YScNi2Al4 (Amm2)

The starting structure is a calculated one from the Open Quantum Materials Database.

How was it computed?
r2SCAN: meta-GGA DFT (our DFT code), gave the structure
PBEsol: plane-wave DFT (our DFT code), relaxed for itself

Computing times, on virtual CPUs of a shared AMD EPYC server
Method | k-points | One run
r2SCAN (our DFT code) | 5×9×9 | 90 s on 1 CPU
PBEsol (our DFT code) | 5×9×9 | 48 s on 1 CPU
r2SCAN-L (VASP) | 5×9×9 | not given
MS2 (GPAW) | 5×9×9 | not given
HSE06 (our DFT code) | 4×7×7 | 94 s on 4 CPUs
HISS+SOC (our DFT code) | 4×7×7 | 3.8 min on 12 CPUs
One run is the wall time to compute the 8-atom cell from scratch, at fixed geometry with those k-points, plus any analysis of its bands, orbitals and charges, which differs between methods.

The properties listed below are for a state with no moment on Ni. The resistivity is only the part that phonons cause in a perfect, ordered crystal, by the Boltzmann equation with harmonic phonons and no thermal expansion. In tests, half of 74 compounds measured 1.1 to 2 times r2SCAN's value, or 1.2 to 2.1 times PBEsol's, in part from their defects. A quarter measured more, carbides often several times as much, and a few about a third less than was computed. The mean over directions is the inverse of the mean conductivity, and is near a polycrystal's value.

Where are the atoms?
The crystal is orthorhombic (Amm2). Its primitive cell in POSCAR format:
YScNi2Al4
1.0
6.7482 0 0
0 2.0121 4.9266
0 -2.0121 4.9266
Al Sc Ni Y
4 1 2 1
Direct
0.2022 0.7157 0.7157
0.7978 0.7157 0.7157
0.3073 0.4088 0.4088
0.6927 0.4088 0.4088
0.5 0.1272 0.1272
0 0.2788 0.2788
0.5 0.8534 0.8534
0 0.0004 0.0004

What is known of its stability?
At 0 K, r2SCAN finds no imaginary vibration in a supercell of 256 atoms.

What does the calculation predict?
Method | Formation energy (eV/atom) | Volume per atom (Å³) | Resistivity from phonons at 300 K (mean over directions), in μΩ cm | Bulk modulus (GPa)
r2SCAN | −0.681 | 16.72 | 21.1 | n/a
PBEsol | −0.654 | 16.44 | 23.5 | 105

It has no band gap in r2SCAN. It has none in HSE06 or HISS+SOC either.